Crystal record: Ga6Sb5As (P3m1)

This crystal was built from In6P5As (P3m1; itself made from InP by substitution) by replacing In by Ga, then replacing P by Sb.

The geometry is from PBEsol (VASP, 520 eV cutoff) under symmetry constraints. Single-point runs followed with the hybrid PBE0 (VASP). Values from the machine-learned potential MACE-MPA-0 follow a separate relaxation.

Computing times, on virtual CPUs of a shared server
Method | k-points | One run
PBEsol (VASP) | 7×7×1 | not given
MS2 (GPAW) | 7×7×1 | 4.3 min on 2 CPUs
PBE0 (VASP) | 4×4×1 | not given
MACE-MPA-0 | n/a | under 1 s on 1 CPU
One run is the wall time to compute the 12-atom cell from scratch, at fixed geometry with those k-points, plus any analysis of its bands, orbitals and charges, which differs between methods.

A review of the runs doubts the band gap from PBE0 (VASP), as the step to a band edge, which was taken from another method's bands, may not hold here.

Trigonal, P3m1 (No. 156), with a = 4.278 Å, c = 20.907 Å
Sb 1a (0, 0, 0.8780), 1c (2/3, 1/3, 0.7084), 1b (1/3, 2/3, 0.5387), 1a (0, 0, 0.3691), 1b (1/3, 2/3, 0.0476)
As 1c (2/3, 1/3, 0.2083)
Ga 1a (0, 0, 0.0045), 1c (2/3, 1/3, 0.8348), 1b (1/3, 2/3, 0.6650), 1a (0, 0, 0.4952), 1c (2/3, 1/3, 0.3257), 1b (1/3, 2/3, 0.1747)

Method | Band gap (eV) | Formation energy (eV/atom) | Volume per atom (Å³) | Bulk modulus (GPa)
PBEsol | 0.00 | −0.134 | 27.61 | n/a
PBE0 | 0.70 | n/a | n/a | n/a
MACE-MPA-0 | n/a | −0.176 | 28.84 | 49

It has no band gap in PBEsol.

At 0 K, MACE-MPA-0 finds no imaginary vibration in a supercell of 48 atoms.